Relaxed structures: PtTe2

One point defect at a time was put into PtTe2: Te vacancy; Pt interstitial. The perfect cell has 27 atoms. Its lattice was held, and the atoms relaxed.

A neutral Te vacancy in PtTe2 (P-3m1), 27-atom cell, relaxed in PBEsol (VASP):
{"group": "R3m", "cell": {"a": 12.128, "c": 15.433}, "sites": [["Pt", "9b", 0.2183, 0.4366, 0.784], ["Pt", "9b", 0.2213, 0.1107, 0.7743], ["Pt", "9b", 0.2214, 0.4428, 0.11], ["Te", "3a", 0, 0, 0.3559], ["Te", "3a", 0, 0, 0.6854], ["Te", "9b", 0.1026, 0.2051, 0.8684], ["Te", "9b", 0.1082, 0.2164, 0.1951], ["Te", "9b", 0.1106, 0.5553, 0.1956], ["Te", "18c", 0.006, 0.3368, 0.6922]]}

A neutral Pt interstitial in PtTe2 (P-3m1), 27-atom cell, relaxed in PBEsol (VASP):
{"group": "R-3m", "cell": {"a": 12.128, "c": 15.433}, "sites": [["Pt", "3a", 0, 0, 0], ["Pt", "3b", 0, 0, 0.5], ["Pt", "6c", 0, 0, 0.1787], ["Pt", "18g", 0, 0.3345, 0.5], ["Te", "18h", 0.1063, 0.5532, 0.7513], ["Te", "18h", 0.1077, 0.5539, 0.4088], ["Te", "18h", 0.1108, 0.2216, 0.4123]]}
